Relaxed structures: TiNb2Cd

Superlattices of TiNb2Cd and ZrNb2Cd were built with (001) interfaces. Each has n planes of Ti and then n of Zr, and n was varied. Each stands free: its atoms and lattice relaxed, so the two kinds of layer share one in-plane lattice. The two pure crystals are given unstrained, in the same structure.

TiNb2Cd (P42/mmc), relaxed in r2SCAN+D3(BJ)-ATM:
{"group": "P4_2/mmc", "cell": {"a": 5.205, "c": 5.307}, "sites": [["Cd", "2c", 0, 0.5, 0], ["Nb", "4k", 0.2455, 0.5, 0.5], ["Ti", "2e", 0, 0, 0.25]]}

ZrTiNb4Cd2 (P-4m2), 1 + 1 superlattice, relaxed in PBEsol:
{"group": "P-4m2", "cell": {"a": 5.245, "c": 5.315}, "sites": [["Cd", "2g", 0, 0.5, 0.7471], ["Nb", "4k", 0.2476, 0.5, 0.2559], ["Ti", "1d", 0, 0, 0.5], ["Zr", "1a", 0, 0, 0]]}

ZrTiNb4Cd2 (P-4m2), 1 + 1 superlattice, relaxed in r2SCAN+D3(BJ)-ATM:
{"group": "P-4m2", "cell": {"a": 5.274, "c": 5.362}, "sites": [["Cd", "2g", 0, 0.5, 0.748], ["Nb", "4k", 0.2473, 0.5, 0.2572], ["Ti", "1d", 0, 0, 0.5], ["Zr", "1a", 0, 0, 0]]}

ZrTiNb4Cd2 (P-4m2), 1 + 1 superlattice, relaxed in HSE06:
{"group": "P-4m2", "cell": {"a": 5.273, "c": 5.384}, "sites": [["Cd", "2g", 0, 0.5, 0.7523], ["Nb", "4k", 0.2468, 0.5, 0.263], ["Ti", "1d", 0, 0, 0.5], ["Zr", "1a", 0, 0, 0]]}

ZrTiNb4Cd2 (P-4m2), 1 + 1 superlattice, relaxed in HISS:
{"group": "P-4m2", "cell": {"a": 5.279, "c": 5.371}, "sites": [["Cd", "2g", 0, 0.5, 0.7557], ["Nb", "4k", 0.2485, 0.5, 0.268], ["Ti", "1d", 0, 0, 0.5], ["Zr", "1a", 0, 0, 0]]}

ZrTiNb4Cd2 (Pmmm), 2 + 2 superlattice, relaxed in PBEsol:
{"group": "Pmmm", "cell": {"a": 5.226, "b": 5.246, "c": 10.658}, "sites": [["Cd", "1e", 0, 0.5, 0], ["Cd", "1g", 0, 0.5, 0.5], ["Cd", "2s", 0.5, 0, 0.2446], ["Nb", "2o", 0.5, 0.2458, 0], ["Nb", "2p", 0.5, 0.2469, 0.5], ["Nb", "4x", 0.2481, 0.5, 0.2481], ["Ti", "2q", 0, 0, 0.1163], ["Zr", "2q", 0, 0, 0.3678]]}

ZrTiNb4Cd2 (Pmmm), 2 + 2 superlattice, relaxed in r2SCAN+D3(BJ)-ATM:
{"group": "Pmmm", "cell": {"a": 5.25, "b": 5.28, "c": 10.745}, "sites": [["Cd", "1e", 0, 0.5, 0], ["Cd", "1g", 0, 0.5, 0.5], ["Cd", "2s", 0.5, 0, 0.2446], ["Nb", "2o", 0.5, 0.2455, 0], ["Nb", "2p", 0.5, 0.2465, 0.5], ["Nb", "4x", 0.2482, 0.5, 0.2478], ["Ti", "2q", 0, 0, 0.1162], ["Zr", "2q", 0, 0, 0.368]]}

ZrTiNb4Cd2 (Pmmm), 2 + 2 superlattice, relaxed in HSE06:
{"group": "Pmmm", "cell": {"a": 5.233, "b": 5.295, "c": 10.78}, "sites": [["Cd", "1e", 0, 0.5, 0], ["Cd", "1g", 0, 0.5, 0.5], ["Cd", "2s", 0.5, 0, 0.2441], ["Nb", "2o", 0.5, 0.2431, 0], ["Nb", "2p", 0.5, 0.2447, 0.5], ["Nb", "4x", 0.2489, 0.5, 0.2482], ["Ti", "2q", 0, 0, 0.1146], ["Zr", "2q", 0, 0, 0.3677]]}

ZrTiNb4Cd2 (Pmmm), 2 + 2 superlattice, relaxed in HISS:
{"group": "Pmmm", "cell": {"a": 5.236, "b": 5.3, "c": 10.756}, "sites": [["Cd", "1e", 0, 0.5, 0], ["Cd", "1g", 0, 0.5, 0.5], ["Cd", "2s", 0.5, 0, 0.2438], ["Nb", "2o", 0.5, 0.2449, 0], ["Nb", "2p", 0.5, 0.2456, 0.5], ["Nb", "4x", 0.2499, 0.5, 0.2482], ["Ti", "2q", 0, 0, 0.1134], ["Zr", "2q", 0, 0, 0.3667]]}

ZrNb2Cd (P42/mmc), relaxed in PBEsol:
{"group": "P4_2/mmc", "cell": {"a": 5.296, "c": 5.403}, "sites": [["Cd", "2c", 0, 0.5, 0], ["Nb", "4k", 0.2484, 0.5, 0.5], ["Zr", "2e", 0, 0, 0.25]]}

ZrNb2Cd (P42/mmc), relaxed in r2SCAN+D3(BJ)-ATM:
{"group": "P4_2/mmc", "cell": {"a": 5.328, "c": 5.45}, "sites": [["Cd", "2c", 0, 0.5, 0], ["Nb", "4k", 0.248, 0.5, 0.5], ["Zr", "2e", 0, 0, 0.25]]}

ZrNb2Cd (P42/mmc), relaxed in HSE06:
{"group": "P4_2/mmc", "cell": {"a": 5.321, "c": 5.486}, "sites": [["Cd", "2c", 0, 0.5, 0], ["Nb", "4k", 0.2461, 0.5, 0.5], ["Zr", "2e", 0, 0, 0.25]]}

ZrNb2Cd (P42/mmc), relaxed in HISS:
{"group": "P4_2/mmc", "cell": {"a": 5.319, "c": 5.485}, "sites": [["Cd", "2c", 0, 0.5, 0], ["Nb", "4k", 0.2467, 0.5, 0.5], ["Zr", "2e", 0, 0, 0.25]]}
